Orthorhombic LiZr3 from first principles

This crystal was built from MgZr3 (Pmmn) by replacing Mg by Li.

We optimised the atoms and lattice with plane-wave r2SCAN in our DFT code, keeping the symmetry. We then ran the hybrid HSE06 (our DFT code) on the result. For comparison we relaxed it with PBEsol (our DFT code) and the machine-learned potential SevenNet-l3i5.

Computing times, on virtual CPUs of a shared AMD EPYC server
Method | k-points | One run
r2SCAN (our DFT code) | 7×6×7 | 59 s on 1 CPU
PBEsol (our DFT code) | 7×6×7 | 38 s on 1 CPU
MS-PBEl (VASP) | 7×6×7 | not given
SCAN (VASP) | 7×6×7 | not given
HSE06 (our DFT code) | 6×5×6 | 56 s on 4 CPUs
SevenNet-l3i5 | n/a | under 1 s on 1 CPU
One run is the wall time to compute the 8-atom cell from scratch, at fixed geometry with those k-points, plus any analysis of its bands, orbitals and charges, which differs between methods.

HSE06 tends to make a metal's bands too wide and its moments too large, so a GGA is often nearer to measurement. The density of states is a broadened average over interpolated bands, and can be 20% or more from the value at the Fermi level itself.

Orthorhombic, Pmmn (No. 59, origin choice 1), with a = 5.109 Å, b = 6.177 Å, c = 5.452 Å
Li 2a (0, 0, 0.843)
Zr 2b (1/2, 0, 0.136), 4e (0, 0.254, 0.365)

Property | Method and value
Formation energy (eV/atom) | r2SCAN gives 0.249, PBEsol gives 0.216, SevenNet-l3i5 gives 0.129
Volume per atom (Å³) | r2SCAN gives 21.51, PBEsol gives 20.63, SevenNet-l3i5 gives 21.24
Bulk modulus (GPa) | PBEsol gives 73
Density of states at E_F (states/eV per atom) | r2SCAN gives 0.98, HSE06 gives 0.79, PBEsol gives 1.05
Shear modulus (GPa) | PBEsol gives 29
Debye temperature from elasticity (K) | PBEsol gives 273
Highest phonon at Γ (cm⁻¹) | PBEsol gives 375, SevenNet-l3i5 gives 440

It has no band gap in r2SCAN, and the states at the Fermi level are mainly Zr d. It has none in HSE06 either.

At 0 K, r2SCAN finds no imaginary vibration in a supercell of 64 atoms, though SevenNet-l3i5 finds it unstable against strain. In r2SCAN it is unstable against its elements.